Relaxed structures: Sc3RuAg2

One point defect at a time was put into Sc3RuAg2: Sc vacancy (14-fold site); Ru vacancy. The perfect cell has 24 atoms. Its lattice was held, and the atoms relaxed.

Sc3RuAg2 (P4/mmm), relaxed in PBEsol:
{"group": "P4/mmm", "cell": {"a": 3.244, "c": 10.337}, "sites": [["Ag", "2h", 0.5, 0.5, 0.1751], ["Ru", "1d", 0.5, 0.5, 0.5], ["Sc", "1a", 0, 0, 0], ["Sc", "2g", 0, 0, 0.3532]]}

Sc3RuAg2 (P4/mmm), relaxed in r2SCAN+rVV10:
{"group": "P4/mmm", "cell": {"a": 3.265, "c": 10.367}, "sites": [["Ag", "2h", 0.5, 0.5, 0.1754], ["Ru", "1d", 0.5, 0.5, 0.5], ["Sc", "1a", 0, 0, 0], ["Sc", "2g", 0, 0, 0.3533]]}

A neutral Sc vacancy (14-fold site) in Sc3RuAg2 (P4/mmm), 24-atom cell, relaxed in r2SCAN:
{"group": "I4/mmm", "cell": {"a": 6.554, "c": 20.846}, "sites": [["Ag", "16m", 0.245, 0.245, 0.0857], ["Ru", "8f", 0.25, 0.25, 0.25], ["Sc", "2b", 0, 0, 0.5], ["Sc", "4c", 0, 0.5, 0], ["Sc", "4e", 0, 0, 0.1798], ["Sc", "4e", 0, 0, 0.3271], ["Sc", "8g", 0, 0.5, 0.1769]]}

A neutral Sc vacancy (14-fold site) in Sc3RuAg2 (P4/mmm), 24-atom cell, relaxed in PBEsol:
{"group": "I4/mmm", "cell": {"a": 6.487, "c": 20.674}, "sites": [["Ag", "16m", 0.2442, 0.2442, 0.0854], ["Ru", "8f", 0.25, 0.25, 0.25], ["Sc", "2b", 0, 0, 0.5], ["Sc", "4c", 0, 0.5, 0], ["Sc", "4e", 0, 0, 0.1792], ["Sc", "4e", 0, 0, 0.3273], ["Sc", "8g", 0, 0.5, 0.1765]]}

A neutral Sc vacancy (14-fold site) in Sc3RuAg2 (P4/mmm), 24-atom cell, relaxed in r2SCAN+rVV10:
{"group": "I4/mmm", "cell": {"a": 6.529, "c": 20.734}, "sites": [["Ag", "16m", 0.2431, 0.2431, 0.0853], ["Ru", "8f", 0.25, 0.25, 0.25], ["Sc", "2b", 0, 0, 0.5], ["Sc", "4c", 0, 0.5, 0], ["Sc", "4e", 0, 0, 0.1798], ["Sc", "4e", 0, 0, 0.3278], ["Sc", "8g", 0, 0.5, 0.1766]]}

A neutral Ru vacancy in Sc3RuAg2 (P4/mmm), 24-atom cell, relaxed in r2SCAN:
{"group": "I4/mmm", "cell": {"a": 6.554, "c": 20.846}, "sites": [["Ag", "4e", 0, 0, 0.1633], ["Ag", "4e", 0, 0, 0.3353], ["Ag", "8g", 0, 0.5, 0.1612], ["Ru", "2a", 0, 0, 0], ["Ru", "4c", 0, 0.5, 0], ["Sc", "8f", 0.25, 0.25, 0.25], ["Sc", "16m", 0.2478, 0.2478, 0.0736]]}

A neutral Ru vacancy in Sc3RuAg2 (P4/mmm), 24-atom cell, relaxed in PBEsol:
{"group": "I4/mmm", "cell": {"a": 6.487, "c": 20.674}, "sites": [["Ag", "4e", 0, 0, 0.1629], ["Ag", "4e", 0, 0, 0.3352], ["Ag", "8g", 0, 0.5, 0.1614], ["Ru", "2a", 0, 0, 0], ["Ru", "4c", 0, 0.5, 0], ["Sc", "8f", 0.25, 0.25, 0.25], ["Sc", "16m", 0.2485, 0.2485, 0.0736]]}

A neutral Ru vacancy in Sc3RuAg2 (P4/mmm), 24-atom cell, relaxed in r2SCAN+rVV10:
{"group": "I4/mmm", "cell": {"a": 6.529, "c": 20.734}, "sites": [["Ag", "4e", 0, 0, 0.1631], ["Ag", "4e", 0, 0, 0.3352], ["Ag", "8g", 0, 0.5, 0.1613], ["Ru", "2a", 0, 0, 0], ["Ru", "4c", 0, 0.5, 0], ["Sc", "8f", 0.25, 0.25, 0.25], ["Sc", "16m", 0.2482, 0.2482, 0.0738]]}
